Relaxed structures: ZrPt2S4Te2

In ZrPt2S4Te2, every Zr atom was replaced by Mo, Ta or W. Each began in the structure of ZrPt2S4Te2, and the atoms and the lattice relaxed within its symmetry.

ZrPt2S4Te2 (C2/m), unstable to distortion according to a learned potential, relaxed in r2SCAN (VASP):
{"group": "C2/m", "cell": {"a": 18.565, "b": 3.621, "c": 6.589, "beta": 93.73}, "sites": [["Pt", "4i", 0.1693, 0, 0.0161], ["S", "4i", 0.1177, 0.5, 0.8133], ["S", "4i", 0.2301, 0.5, 0.1936], ["Te", "4i", 0.0666, 0, 0.299], ["Zr", "2b", 0, 0.5, 0]]}

ZrPt2S4Te2 (C2/m), unstable to distortion according to a learned potential, relaxed in PBEsol (VASP):
{"group": "C2/m", "cell": {"a": 18.026, "b": 3.593, "c": 6.304, "beta": 93.79}, "sites": [["Pt", "4i", 0.167, 0, 0.0131], ["S", "4i", 0.1176, 0.5, 0.796], ["S", "4i", 0.2285, 0.5, 0.2001], ["Te", "4i", 0.0648, 0, 0.3171], ["Zr", "2b", 0, 0.5, 0]]}

MoPt2S4Te2 (C2/m), spin-polarized, unstable to distortion according to a learned potential, relaxed in PBEsol (VASP) (doubtful: it relaxed to a cell whose proportions differ from the given one's by over 8%):
{"group": "C2/m", "cell": {"a": 19.022, "b": 3.515, "c": 5.732, "beta": 95.39}, "sites": [["Mo", "2b", 0, 0.5, 0], ["Pt", "4i", 0.1721, 0, 0.0306], ["S", "4i", 0.1092, 0.5, 0.8198], ["S", "4i", 0.2362, 0.5, 0.2278], ["Te", "4i", 0.0662, 0, 0.3155]]}

TaPt2S4Te2 (C2/m), unstable to distortion according to a learned potential, relaxed in PBEsol (VASP):
{"group": "C2/m", "cell": {"a": 18.483, "b": 3.579, "c": 6.034, "beta": 95.87}, "sites": [["Pt", "4i", 0.1701, 0, 0.025], ["S", "4i", 0.1101, 0.5, 0.8116], ["S", "4i", 0.2348, 0.5, 0.2131], ["Ta", "2b", 0, 0.5, 0], ["Te", "4i", 0.0659, 0, 0.3137]]}

WPt2S4Te2 (C2/m), unstable to distortion according to a learned potential, relaxed in PBEsol (VASP):
{"group": "C2/m", "cell": {"a": 19.048, "b": 3.511, "c": 5.742, "beta": 95.46}, "sites": [["Pt", "4i", 0.1725, 0, 0.0329], ["S", "4i", 0.1078, 0.5, 0.8223], ["S", "4i", 0.2372, 0.5, 0.2289], ["Te", "4i", 0.066, 0, 0.315], ["W", "2b", 0, 0.5, 0]]}
